Ga4NP2Sb (P3m1)

The starting structure is that of GaP (P6_3mc), with 1/4 of the P replaced by N and 1/4 of the P replaced by Sb in one ordered arrangement.

The geometry is from r2SCAN (our DFT code, 500 eV cutoff) under symmetry constraints. Values from PBEsol (our DFT code) and the machine-learned potential MACE-MPA-0 follow a separate relaxation.

Computing times, on virtual CPUs of a shared AMD EPYC server
Method | k-points | One run
r2SCAN (our DFT code) | 11×11×3 | 77 s on 1 CPU
r2SCAN (VASP) | 11×11×3 | not given
PBEsol (our DFT code) | 11×11×3 | 55 s on 1 CPU
r2SCAN+D3(BJ)-ATM (our DFT code) | 11×11×3 | 45 s on 1 CPU
HSE06 (our DFT code) | 10×10×3 | 1.7 min on 6 CPUs
MACE-MPA-0 | n/a | under 1 s on 1 CPU
One run is the wall time to compute the 8-atom cell from scratch, at fixed geometry with those k-points, plus any analysis of its bands, orbitals and charges, which differs between methods.

The formation energy's elemental references include orthorhombic P. The density of states is a broadened average over interpolated bands, and can be 20% or more from the value at the Fermi level itself.

The crystal is trigonal (P3m1). Its primitive cell in POSCAR format:
Ga4NP2Sb
1.0
1.9027 -3.2955 0
-3.8053 0 0
0 0 -12.6679
N P Ga Sb
1 2 4 1
Direct
0.3333 0.6667 0.8152
0.6667 0.3333 0.5888
0.6667 0.3333 0.0365
0.6667 0.3333 0.7778
0.3333 0.6667 0.969
0.6667 0.3333 0.2196
0.3333 0.6667 0.5275
0.3333 0.6667 0.3176

At 0 K, PBEsol finds no imaginary vibration at the zone centre.

Property | r2SCAN | PBEsol | MACE-MPA-0
Formation energy (eV/atom) | −0.170 | −0.101 | −0.132
Volume per atom (Å³) | 19.86 | 19.68 | 20.38
Bulk modulus (GPa) | n/a | 80 | 60
Density of states at E_F (states/eV per atom) | 0.09 | 0.14 | n/a
Highest phonon at Γ (cm⁻¹) | n/a | 588 | 484

It has no band gap in r2SCAN. It has none in HSE06 either.